Relaxed structures: TaCo4Al5

Biaxial strain was applied to TaCo4Al5 in the (001) plane. Positive strain is tensile. Indices refer to the conventional cell of the ordered crystal (P4/mmm). The atoms and the rest of the lattice relaxed, so that the only stress is the imposed one.

TaCo4Al5 (P4/mmm), relaxed in PBEsol (our DFT code):
{"group": "P4/mmm", "cell": {"a": 2.824, "c": 15.351}, "sites": [["Al", "1d", 0.5, 0.5, 0.5], ["Al", "2h", 0.5, 0.5, 0.1319], ["Al", "2h", 0.5, 0.5, 0.3156], ["Co", "2g", 0, 0, 0.2233], ["Co", "2g", 0, 0, 0.4081], ["Ta", "1a", 0, 0, 0]]}

TaCo4Al5 (P4/mmm), relaxed in vdW-DF2 (VASP):
{"group": "P4/mmm", "cell": {"a": 2.892, "c": 15.689}, "sites": [["Al", "1d", 0.5, 0.5, 0.5], ["Al", "2h", 0.5, 0.5, 0.1315], ["Al", "2h", 0.5, 0.5, 0.3153], ["Co", "2g", 0, 0, 0.2228], ["Co", "2g", 0, 0, 0.408], ["Ta", "1a", 0, 0, 0]]}

TaCo4Al5 (P4/mmm), relaxed in r2SCAN+rVV10 (our DFT code):
{"group": "P4/mmm", "cell": {"a": 2.822, "c": 15.332}, "sites": [["Al", "1d", 0.5, 0.5, 0.5], ["Al", "2h", 0.5, 0.5, 0.1323], ["Al", "2h", 0.5, 0.5, 0.3159], ["Co", "2g", 0, 0, 0.2238], ["Co", "2g", 0, 0, 0.4083], ["Ta", "1a", 0, 0, 0]]}

TaCo4Al5 (P4/mmm), relaxed in HSE06 (our DFT code):
{"group": "P4/mmm", "cell": {"a": 2.816, "c": 15.345}, "sites": [["Al", "1d", 0.5, 0.5, 0.5], ["Al", "2h", 0.5, 0.5, 0.1328], ["Al", "2h", 0.5, 0.5, 0.3163], ["Co", "2g", 0, 0, 0.2249], ["Co", "2g", 0, 0, 0.4087], ["Ta", "1a", 0, 0, 0]]}

TaCo4Al5 (P4/mmm), relaxed in HISS (our DFT code):
{"group": "P4/mmm", "cell": {"a": 2.802, "c": 15.261}, "sites": [["Al", "1d", 0.5, 0.5, 0.5], ["Al", "2h", 0.5, 0.5, 0.1334], ["Al", "2h", 0.5, 0.5, 0.3167], ["Co", "2g", 0, 0, 0.2256], ["Co", "2g", 0, 0, 0.409], ["Ta", "1a", 0, 0, 0]]}

TaCo4Al5 (P4/mmm), -0.5% biaxial strain in the (001) plane, relaxed in r2SCAN (our DFT code):
{"group": "P4/mmm", "cell": {"a": 2.814, "c": 15.432}, "sites": [["Al", "1d", 0.5, 0.5, 0.5], ["Al", "2h", 0.5, 0.5, 0.1325], ["Al", "2h", 0.5, 0.5, 0.316], ["Co", "2g", 0, 0, 0.224], ["Co", "2g", 0, 0, 0.4084], ["Ta", "1a", 0, 0, 0]]}

TaCo4Al5 (P4/mmm), -0.5% biaxial strain in the (001) plane, relaxed in PBEsol (our DFT code):
{"group": "P4/mmm", "cell": {"a": 2.81, "c": 15.425}, "sites": [["Al", "1d", 0.5, 0.5, 0.5], ["Al", "2h", 0.5, 0.5, 0.132], ["Al", "2h", 0.5, 0.5, 0.3157], ["Co", "2g", 0, 0, 0.2235], ["Co", "2g", 0, 0, 0.4081], ["Ta", "1a", 0, 0, 0]]}

TaCo4Al5 (P4/mmm), -0.5% biaxial strain in the (001) plane, relaxed in vdW-DF2 (VASP):
{"group": "P4/mmm", "cell": {"a": 2.878, "c": 15.764}, "sites": [["Al", "1d", 0.5, 0.5, 0.5], ["Al", "2h", 0.5, 0.5, 0.1316], ["Al", "2h", 0.5, 0.5, 0.3154], ["Co", "2g", 0, 0, 0.223], ["Co", "2g", 0, 0, 0.408], ["Ta", "1a", 0, 0, 0]]}

TaCo4Al5 (P4/mmm), -0.5% biaxial strain in the (001) plane, relaxed in r2SCAN+rVV10 (our DFT code):
{"group": "P4/mmm", "cell": {"a": 2.808, "c": 15.4}, "sites": [["Al", "1d", 0.5, 0.5, 0.5], ["Al", "2h", 0.5, 0.5, 0.1324], ["Al", "2h", 0.5, 0.5, 0.316], ["Co", "2g", 0, 0, 0.224], ["Co", "2g", 0, 0, 0.4083], ["Ta", "1a", 0, 0, 0]]}

TaCo4Al5 (P4/mmm), -0.5% biaxial strain in the (001) plane, relaxed in HSE06 (our DFT code):
{"group": "P4/mmm", "cell": {"a": 2.801, "c": 15.4}, "sites": [["Al", "1d", 0.5, 0.5, 0.5], ["Al", "2h", 0.5, 0.5, 0.133], ["Al", "2h", 0.5, 0.5, 0.3165], ["Co", "2g", 0, 0, 0.225], ["Co", "2g", 0, 0, 0.4088], ["Ta", "1a", 0, 0, 0]]}

TaCo4Al5 (P4/mmm), -0.5% biaxial strain in the (001) plane, relaxed in HISS (our DFT code):
{"group": "P4/mmm", "cell": {"a": 2.789, "c": 15.307}, "sites": [["Al", "1d", 0.5, 0.5, 0.5], ["Al", "2h", 0.5, 0.5, 0.1336], ["Al", "2h", 0.5, 0.5, 0.3168], ["Co", "2g", 0, 0, 0.2257], ["Co", "2g", 0, 0, 0.409], ["Ta", "1a", 0, 0, 0]]}

TaCo4Al5 (P4/mmm), +0.5% biaxial strain in the (001) plane, relaxed in r2SCAN (our DFT code):
{"group": "P4/mmm", "cell": {"a": 2.842, "c": 15.303}, "sites": [["Al", "1d", 0.5, 0.5, 0.5], ["Al", "2h", 0.5, 0.5, 0.1322], ["Al", "2h", 0.5, 0.5, 0.3158], ["Co", "2g", 0, 0, 0.2236], ["Co", "2g", 0, 0, 0.4082], ["Ta", "1a", 0, 0, 0]]}

TaCo4Al5 (P4/mmm), +0.5% biaxial strain in the (001) plane, relaxed in PBEsol (our DFT code):
{"group": "P4/mmm", "cell": {"a": 2.838, "c": 15.279}, "sites": [["Al", "1d", 0.5, 0.5, 0.5], ["Al", "2h", 0.5, 0.5, 0.1318], ["Al", "2h", 0.5, 0.5, 0.3155], ["Co", "2g", 0, 0, 0.2231], ["Co", "2g", 0, 0, 0.408], ["Ta", "1a", 0, 0, 0]]}

TaCo4Al5 (P4/mmm), +0.5% biaxial strain in the (001) plane, relaxed in vdW-DF2 (VASP):
{"group": "P4/mmm", "cell": {"a": 2.907, "c": 15.615}, "sites": [["Al", "1d", 0.5, 0.5, 0.5], ["Al", "2h", 0.5, 0.5, 0.1314], ["Al", "2h", 0.5, 0.5, 0.3151], ["Co", "2g", 0, 0, 0.2227], ["Co", "2g", 0, 0, 0.4079], ["Ta", "1a", 0, 0, 0]]}

TaCo4Al5 (P4/mmm), +0.5% biaxial strain in the (001) plane, relaxed in r2SCAN+rVV10 (our DFT code):
{"group": "P4/mmm", "cell": {"a": 2.836, "c": 15.268}, "sites": [["Al", "1d", 0.5, 0.5, 0.5], ["Al", "2h", 0.5, 0.5, 0.1322], ["Al", "2h", 0.5, 0.5, 0.3157], ["Co", "2g", 0, 0, 0.2236], ["Co", "2g", 0, 0, 0.4082], ["Ta", "1a", 0, 0, 0]]}

TaCo4Al5 (P4/mmm), +0.5% biaxial strain in the (001) plane, relaxed in HSE06 (our DFT code):
{"group": "P4/mmm", "cell": {"a": 2.83, "c": 15.287}, "sites": [["Al", "1d", 0.5, 0.5, 0.5], ["Al", "2h", 0.5, 0.5, 0.1326], ["Al", "2h", 0.5, 0.5, 0.3161], ["Co", "2g", 0, 0, 0.2247], ["Co", "2g", 0, 0, 0.4086], ["Ta", "1a", 0, 0, 0]]}

TaCo4Al5 (P4/mmm), +0.5% biaxial strain in the (001) plane, relaxed in HISS (our DFT code):
{"group": "P4/mmm", "cell": {"a": 2.817, "c": 15.21}, "sites": [["Al", "1d", 0.5, 0.5, 0.5], ["Al", "2h", 0.5, 0.5, 0.1332], ["Al", "2h", 0.5, 0.5, 0.3166], ["Co", "2g", 0, 0, 0.2254], ["Co", "2g", 0, 0, 0.4089], ["Ta", "1a", 0, 0, 0]]}

TaCo4Al5 (P4/mmm), +1% biaxial strain in the (001) plane, relaxed in r2SCAN (our DFT code):
{"group": "P4/mmm", "cell": {"a": 2.856, "c": 15.237}, "sites": [["Al", "1d", 0.5, 0.5, 0.5], ["Al", "2h", 0.5, 0.5, 0.1321], ["Al", "2h", 0.5, 0.5, 0.3156], ["Co", "2g", 0, 0, 0.2234], ["Co", "2g", 0, 0, 0.4081], ["Ta", "1a", 0, 0, 0]]}

TaCo4Al5 (P4/mmm), +1% biaxial strain in the (001) plane, relaxed in PBEsol (our DFT code):
{"group": "P4/mmm", "cell": {"a": 2.852, "c": 15.206}, "sites": [["Al", "1d", 0.5, 0.5, 0.5], ["Al", "2h", 0.5, 0.5, 0.1317], ["Al", "2h", 0.5, 0.5, 0.3153], ["Co", "2g", 0, 0, 0.2228], ["Co", "2g", 0, 0, 0.4079], ["Ta", "1a", 0, 0, 0]]}

TaCo4Al5 (P4/mmm), +1% biaxial strain in the (001) plane, relaxed in vdW-DF2 (VASP):
{"group": "P4/mmm", "cell": {"a": 2.921, "c": 15.54}, "sites": [["Al", "1d", 0.5, 0.5, 0.5], ["Al", "2h", 0.5, 0.5, 0.1314], ["Al", "2h", 0.5, 0.5, 0.315], ["Co", "2g", 0, 0, 0.2224], ["Co", "2g", 0, 0, 0.4078], ["Ta", "1a", 0, 0, 0]]}

TaCo4Al5 (P4/mmm), +1% biaxial strain in the (001) plane, relaxed in r2SCAN+rVV10 (our DFT code):
{"group": "P4/mmm", "cell": {"a": 2.85, "c": 15.201}, "sites": [["Al", "1d", 0.5, 0.5, 0.5], ["Al", "2h", 0.5, 0.5, 0.132], ["Al", "2h", 0.5, 0.5, 0.3156], ["Co", "2g", 0, 0, 0.2233], ["Co", "2g", 0, 0, 0.4081], ["Ta", "1a", 0, 0, 0]]}

TaCo4Al5 (P4/mmm), +1% biaxial strain in the (001) plane, relaxed in HSE06 (our DFT code):
{"group": "P4/mmm", "cell": {"a": 2.844, "c": 15.228}, "sites": [["Al", "1d", 0.5, 0.5, 0.5], ["Al", "2h", 0.5, 0.5, 0.1325], ["Al", "2h", 0.5, 0.5, 0.316], ["Co", "2g", 0, 0, 0.2245], ["Co", "2g", 0, 0, 0.4086], ["Ta", "1a", 0, 0, 0]]}

TaCo4Al5 (P4/mmm), +1% biaxial strain in the (001) plane, relaxed in HISS (our DFT code):
{"group": "P4/mmm", "cell": {"a": 2.831, "c": 15.16}, "sites": [["Al", "1d", 0.5, 0.5, 0.5], ["Al", "2h", 0.5, 0.5, 0.1331], ["Al", "2h", 0.5, 0.5, 0.3164], ["Co", "2g", 0, 0, 0.2252], ["Co", "2g", 0, 0, 0.4088], ["Ta", "1a", 0, 0, 0]]}

TaCo4Al5 (P4/mmm), +1% biaxial strain in the (001) plane, other dimensions held, relaxed in r2SCAN (our DFT code):
{"group": "P4/mmm", "cell": {"a": 2.856, "c": 15.368}, "sites": [["Al", "1d", 0.5, 0.5, 0.5], ["Al", "2h", 0.5, 0.5, 0.1324], ["Al", "2h", 0.5, 0.5, 0.3158], ["Co", "2g", 0, 0, 0.2238], ["Co", "2g", 0, 0, 0.4083], ["Ta", "1a", 0, 0, 0]]}

TaCo4Al5 (P4/mmm), +1% biaxial strain in the (001) plane, other dimensions held, relaxed in PBEsol (our DFT code):
{"group": "P4/mmm", "cell": {"a": 2.852, "c": 15.351}, "sites": [["Al", "1d", 0.5, 0.5, 0.5], ["Al", "2h", 0.5, 0.5, 0.1319], ["Al", "2h", 0.5, 0.5, 0.3156], ["Co", "2g", 0, 0, 0.2233], ["Co", "2g", 0, 0, 0.408], ["Ta", "1a", 0, 0, 0]]}

TaCo4Al5 (P4/mmm), +1% biaxial strain in the (001) plane, other dimensions held, relaxed in vdW-DF2 (VASP):
{"group": "P4/mmm", "cell": {"a": 2.921, "c": 15.688}, "sites": [["Al", "1d", 0.5, 0.5, 0.5], ["Al", "2h", 0.5, 0.5, 0.1315], ["Al", "2h", 0.5, 0.5, 0.3152], ["Co", "2g", 0, 0, 0.2228], ["Co", "2g", 0, 0, 0.4079], ["Ta", "1a", 0, 0, 0]]}

TaCo4Al5 (P4/mmm), +1% biaxial strain in the (001) plane, other dimensions held, relaxed in r2SCAN+rVV10 (our DFT code):
{"group": "P4/mmm", "cell": {"a": 2.85, "c": 15.335}, "sites": [["Al", "1d", 0.5, 0.5, 0.5], ["Al", "2h", 0.5, 0.5, 0.1323], ["Al", "2h", 0.5, 0.5, 0.3158], ["Co", "2g", 0, 0, 0.2237], ["Co", "2g", 0, 0, 0.4083], ["Ta", "1a", 0, 0, 0]]}

TaCo4Al5 (P4/mmm), +1% biaxial strain in the (001) plane, other dimensions held, relaxed in HSE06 (our DFT code):
{"group": "P4/mmm", "cell": {"a": 2.844, "c": 15.348}, "sites": [["Al", "1d", 0.5, 0.5, 0.5], ["Al", "2h", 0.5, 0.5, 0.1327], ["Al", "2h", 0.5, 0.5, 0.3162], ["Co", "2g", 0, 0, 0.2249], ["Co", "2g", 0, 0, 0.4087], ["Ta", "1a", 0, 0, 0]]}

TaCo4Al5 (P4/mmm), +1% biaxial strain in the (001) plane, other dimensions held, relaxed in HISS (our DFT code):
{"group": "P4/mmm", "cell": {"a": 2.831, "c": 15.257}, "sites": [["Al", "1d", 0.5, 0.5, 0.5], ["Al", "2h", 0.5, 0.5, 0.1333], ["Al", "2h", 0.5, 0.5, 0.3166], ["Co", "2g", 0, 0, 0.2255], ["Co", "2g", 0, 0, 0.4089], ["Ta", "1a", 0, 0, 0]]}
